Ti5Cu3Ga2 (P3m1)

This crystal was modelled from Ti5Cu3Al2 (P3m1; itself made from Ti by substitution) by replacing Al by Ga.

Structure relaxed by r2SCAN in our DFT code. Relaxed separately: PBEsol (our DFT code) and the machine-learned potential PET-OMat-S.

Computing times, on virtual CPUs of a shared AMD EPYC server
Method | k-points | One run
r2SCAN (our DFT code) | 13×13×2 | 2.4 min on 2 CPUs
r2SCAN (VASP) | 13×13×2 | not given
PBEsol (our DFT code) | 13×13×2 | 2 min on 1 CPU
r2SCAN (our DFT code, second run) | 13×13×2 | 5.3 min on 1 CPU
PET-OMat-S | n/a | under 1 s on 1 CPU
One run is the wall time to compute the 10-atom cell from scratch, at fixed geometry with those k-points, plus any analysis of its bands, orbitals and charges, which differs between methods.

A machine-learned potential finds that this structure, once disturbed, distorts and gains at least 112 meV per atom. r2SCAN tends to overstate a metal's moments. The density of states is a broadened average over interpolated bands, and can be 20% or more from the value at the Fermi level itself. The spins were started parallel, and another order may lie lower.

Property | r2SCAN | PBEsol | PET-OMat-S
Formation energy (eV/atom) | −0.025 | −0.045 | −0.031
Spin moment per atom (μB) | 0.07 | 0.03 | n/a
Volume per atom (Å³) | 15.26 | 14.86 | 15.53
Bulk modulus (GPa) | n/a | n/a | 93
Density of states at E_F (states/eV per atom) | 0.60 | 0.81 | n/a

It has no band gap in r2SCAN, and the states at the Fermi level are mainly Ti d. The hybrid HSE06 in our DFT code has no result, as its electronic state failed the program's own checks.

At 0 K, PET-OMat-S finds no imaginary vibration in a supercell of 40 atoms.

The crystal is trigonal (P3m1). Its primitive cell in extended XYZ format, in Å:
10
Lattice="2.854 0 0 -1.427 2.4717 0 0 0 21.6294" pbc="T T T"
Ga 0 1.648 1.233
Ga 0 1.648 14.172
Ti 0 1.648 5.369
Ti 0 1.648 9.663
Ti 1.427 0.824 11.91
Ti 0 1.648 18.347
Ti 1.427 0.824 20.594
Cu 1.427 0.824 3.211
Cu 1.427 0.824 7.491
Cu 1.427 0.824 16.157